Relaxed structures: SiSe2

Biaxial strain was applied to SiSe2 in the (001) plane. Positive strain is tensile. The atoms and the rest of the lattice relaxed, so that the only stress is the imposed one.

SiSe2 (Ibam), relaxed in LDA (GPAW) (doubtful: it relaxed to a cell whose proportions differ from the given one's by over 8%):
{"group": "Ibam", "cell": {"a": 6.049, "b": 8.792, "c": 5.81}, "sites": [["Se", "8j", 0.2173, 0.1328, 0], ["Si", "4a", 0, 0, 0.25]]}

SiSe2 (Ibam), -3% biaxial strain in the (001) plane, relaxed in r2SCAN+D3(BJ) (VASP):
{"group": "Ibam", "cell": {"a": 5.766, "b": 9.378, "c": 5.848}, "sites": [["Se", "8j", 0.2237, 0.1258, 0], ["Si", "4a", 0, 0, 0.25]]}

SiSe2 (Ibam), -3% biaxial strain in the (001) plane, relaxed in rev-vdW-DF2 (VASP):
{"group": "Ibam", "cell": {"a": 5.793, "b": 9.139, "c": 5.907}, "sites": [["Se", "8j", 0.2286, 0.1287, 0], ["Si", "4a", 0, 0, 0.25]]}

SiSe2 (Ibam), -3% biaxial strain in the (001) plane, relaxed in LDA (GPAW) (doubtful: it relaxed to a cell whose proportions differ from the given one's by over 8%):
{"group": "Ibam", "cell": {"a": 5.867, "b": 8.528, "c": 5.825}, "sites": [["Se", "8j", 0.2269, 0.1339, 0], ["Si", "4a", 0, 0, 0.25]]}

SiSe2 (Ibam), -1.5% biaxial strain in the (001) plane, relaxed in r2SCAN+D3(BJ) (VASP):
{"group": "Ibam", "cell": {"a": 5.855, "b": 9.523, "c": 5.843}, "sites": [["Se", "8j", 0.2196, 0.1247, 0], ["Si", "4a", 0, 0, 0.25]]}

SiSe2 (Ibam), -1.5% biaxial strain in the (001) plane, relaxed in rev-vdW-DF2 (VASP):
{"group": "Ibam", "cell": {"a": 5.882, "b": 9.281, "c": 5.902}, "sites": [["Se", "8j", 0.2242, 0.1278, 0], ["Si", "4a", 0, 0, 0.25]]}

SiSe2 (Ibam), -1.5% biaxial strain in the (001) plane, relaxed in LDA (GPAW) (doubtful: it relaxed to a cell whose proportions differ from the given one's by over 8%):
{"group": "Ibam", "cell": {"a": 5.958, "b": 8.66, "c": 5.817}, "sites": [["Se", "8j", 0.2221, 0.1334, 0], ["Si", "4a", 0, 0, 0.25]]}

SiSe2 (Ibam), +1.5% biaxial strain in the (001) plane, relaxed in r2SCAN+D3(BJ) (VASP):
{"group": "Ibam", "cell": {"a": 6.033, "b": 9.813, "c": 5.836}, "sites": [["Se", "8j", 0.2116, 0.1225, 0], ["Si", "4a", 0, 0, 0.25]]}

SiSe2 (Ibam), +1.5% biaxial strain in the (001) plane, relaxed in rev-vdW-DF2 (VASP):
{"group": "Ibam", "cell": {"a": 6.061, "b": 9.563, "c": 5.893}, "sites": [["Se", "8j", 0.2159, 0.1256, 0], ["Si", "4a", 0, 0, 0.25]]}

SiSe2 (Ibam), +1.5% biaxial strain in the (001) plane, relaxed in LDA (GPAW) (doubtful: it relaxed to a cell whose proportions differ from the given one's by over 8%):
{"group": "Ibam", "cell": {"a": 6.14, "b": 8.924, "c": 5.803}, "sites": [["Se", "8j", 0.2127, 0.1322, 0], ["Si", "4a", 0, 0, 0.25]]}

SiSe2 (Ibam), +3% biaxial strain in the (001) plane, relaxed in r2SCAN+D3(BJ) (VASP):
{"group": "Ibam", "cell": {"a": 6.122, "b": 9.958, "c": 5.834}, "sites": [["Se", "8j", 0.2077, 0.1214, 0], ["Si", "4a", 0, 0, 0.25]]}

SiSe2 (Ibam), +3% biaxial strain in the (001) plane, relaxed in rev-vdW-DF2 (VASP):
{"group": "Ibam", "cell": {"a": 6.151, "b": 9.705, "c": 5.891}, "sites": [["Se", "8j", 0.2118, 0.1245, 0], ["Si", "4a", 0, 0, 0.25]]}

SiSe2 (Ibam), +3% biaxial strain in the (001) plane, relaxed in LDA (GPAW) (doubtful: it relaxed to a cell whose proportions differ from the given one's by over 8%):
{"group": "Ibam", "cell": {"a": 6.23, "b": 9.055, "c": 5.799}, "sites": [["Se", "8j", 0.2082, 0.1314, 0.5], ["Si", "4a", 0, 0, 0.25]]}

SiSe2 (Ibam), +3% biaxial strain in the (001) plane, other dimensions held, relaxed in r2SCAN+D3(BJ) (VASP):
{"group": "Ibam", "cell": {"a": 6.122, "b": 9.958, "c": 5.839}, "sites": [["Se", "8j", 0.2077, 0.1213, 0], ["Si", "4a", 0, 0, 0.25]]}

SiSe2 (Ibam), +3% biaxial strain in the (001) plane, other dimensions held, relaxed in rev-vdW-DF2 (VASP):
{"group": "Ibam", "cell": {"a": 6.151, "b": 9.705, "c": 5.897}, "sites": [["Se", "8j", 0.2117, 0.1245, 0], ["Si", "4a", 0, 0, 0.25]]}

SiSe2 (Ibam), +3% biaxial strain in the (001) plane, other dimensions held, relaxed in LDA (GPAW) (doubtful: it relaxed to a cell whose proportions differ from the given one's by over 8%):
{"group": "Ibam", "cell": {"a": 6.23, "b": 9.055, "c": 5.81}, "sites": [["Se", "8j", 0.2082, 0.1313, 0.5], ["Si", "4a", 0, 0, 0.25]]}
